Relaxed structures: SiSn

The crystal structure of SiSn was changed from Amm2 to CsCl type, wurtzite or rocksalt. The composition was held, and the atoms and the lattice relaxed within each structure's symmetry.

SiSn (Amm2), unstable to distortion according to a learned potential, relaxed in r2SCAN:
{"group": "Amm2", "cell": {"a": 5.438, "b": 10.324, "c": 6.266}, "sites": [["Si", "2a", 0, 0, 0.4012], ["Si", "2b", 0.5, 0, 0.9389], ["Si", "4d", 0, 0.2217, 0.2462], ["Sn", "2a", 0, 0, 0.8586], ["Sn", "2b", 0.5, 0, 0.5021], ["Sn", "4e", 0.5, 0.2241, 0.1534]]}

SiSn (Amm2), unstable to distortion according to a learned potential, relaxed in PBE:
{"group": "Amm2", "cell": {"a": 5.464, "b": 10.561, "c": 6.157}, "sites": [["Si", "2a", 0, 0, 0.3879], ["Si", "2b", 0.5, 0, 0.9468], ["Si", "4d", 0, 0.2265, 0.2552], ["Sn", "2a", 0, 0, 0.8663], ["Sn", "2b", 0.5, 0, 0.4926], ["Sn", "4e", 0.5, 0.2277, 0.148]]}
